Relaxed structures: Na2IrO4

Films of Na2IrO4 with (001) faces were cut to different thicknesses. Each has the bulk's composition, and bare surfaces. Indices refer to the conventional cell of the ordered crystal (C2/m). The in-plane lattice was held at the bulk's, and all atoms relaxed.

Na2IrO4 (C2/m), spin-polarized, relaxed in PBEsol (VASP):
{"group": "C2/m", "cell": {"a": 10.42, "b": 3.094, "c": 6.035, "beta": 120.15}, "sites": [["Ir", "2a", 0, 0, 0], ["Na", "4i", 0.1628, 0.5, 0.6857], ["O", "4i", 0.0632, 0, 0.3439], ["O", "4i", 0.135, 0.5, 0.0537]]}

The (001) surface of Na2IrO4 (C2/m), 5.2 Å film, spin-polarized, relaxed in r2SCAN (VASP):
7
Lattice="3.0864 0 0 -1.5432 5.1731 0 0 0 16.5903" pbc="T T F"
O 0 2.207 6.657
Na 1.543 0.525 6.81
O 1.543 4.197 7.74
Ir 0 3.01 8.295
O 1.543 1.822 8.85
Na 0 0.322 9.78
O 0 3.813 9.934

The (001) surface of Na2IrO4 (C2/m), 5.2 Å film, spin-polarized, relaxed in PBEsol (VASP):
7
Lattice="3.0944 0 0 -1.5472 5.2093 0 0 0 16.5903" pbc="T T F"
O 0 2.193 6.668
Na 1.547 0.521 6.801
O 1.547 4.192 7.725
Ir 0 3.031 8.295
O 1.547 1.87 8.865
Na 0 0.332 9.789
O 0 3.869 9.923

The (001) surface of Na2IrO4 (C2/m), 10.4 Å film, spin-polarized, relaxed in r2SCAN (VASP):
14
Lattice="3.0864 0 0 -1.5432 5.1731 0 0 0 21.8085" pbc="T T F"
O 0 2.128 6.588
Na 1.543 0.431 6.801
O 1.543 4.107 7.747
Ir 0 2.909 8.236
O 1.543 1.713 8.757
O 0 3.579 9.946
Na 0 0.384 9.984
Na 1.543 3.472 11.824
O 1.543 0.278 11.863
O 0 2.143 13.051
Ir 1.543 0.947 13.572
O 1.543 4.922 14.061
Na 0 3.426 15.007
O 1.543 1.729 15.22

The (001) surface of Na2IrO4 (C2/m), 10.4 Å film, spin-polarized, relaxed in PBEsol (VASP):
14
Lattice="3.0944 0 0 -1.5472 5.2093 0 0 0 21.8085" pbc="T T F"
O 0 2.145 6.59
Na 1.547 0.455 6.798
O 1.547 4.13 7.742
Ir 0 2.953 8.231
O 1.547 1.771 8.751
O 0 3.609 9.95
Na 0 0.407 9.985
Na 1.547 3.476 11.823
O 1.547 0.275 11.859
O 0 2.113 13.058
Ir 1.547 0.931 13.578
O 1.547 4.962 14.066
Na 0 3.428 15.01
O 1.547 1.739 15.219

The (001) surface of Na2IrO4 (C2/m), 15.7 Å film, spin-polarized, relaxed in r2SCAN (VASP):
21
Lattice="3.0864 0 0 -1.5432 5.1731 0 0 0 27.0267" pbc="T T F"
O 0 2.316 6.626
Na 1.543 0.606 6.826
O 1.543 4.283 7.823
Ir 0 3.07 8.288
O 1.543 1.868 8.777
Na 0 0.445 9.934
O 0 3.692 10.032
O 1.543 0.785 11.694
Na 1.543 3.255 11.783
O 0 2.133 13.431
Ir 1.543 0.847 13.513
O 1.543 4.733 13.596
Na 0 3.612 15.244
O 1.543 0.908 15.332
O 1.543 3.174 16.995
Na 0 1.248 17.093
O 0 4.998 18.249
Ir 1.543 3.797 18.738
O 0 2.583 19.203
Na 1.543 1.087 20.2
O 1.543 4.55 20.401

The (001) surface of Na2IrO4 (C2/m), 15.7 Å film, spin-polarized, relaxed in PBEsol (VASP) (doubtful):
21
Lattice="3.0944 0 0 -1.5472 5.2093 0 0 0 27.0267" pbc="T T F"
O 0 2.354 6.651
Na 1.547 0.649 6.85
O 1.547 4.328 7.842
Ir 0 3.135 8.307
O 1.547 1.95 8.799
Na 0 0.482 9.942
O 0 3.751 10.057
O 1.547 0.813 11.689
Na 1.547 3.284 11.779
Ir 1.547 0.853 13.513
O 0 2.123 13.451
O 1.547 4.791 13.575
Na 0 3.631 15.248
O 1.547 0.893 15.337
O 1.547 3.164 16.97
Na 0 1.223 17.084
O 0 4.965 18.228
Ir 1.547 3.779 18.719
O 0 2.587 19.185
Na 1.547 1.056 20.177
O 1.547 4.56 20.375
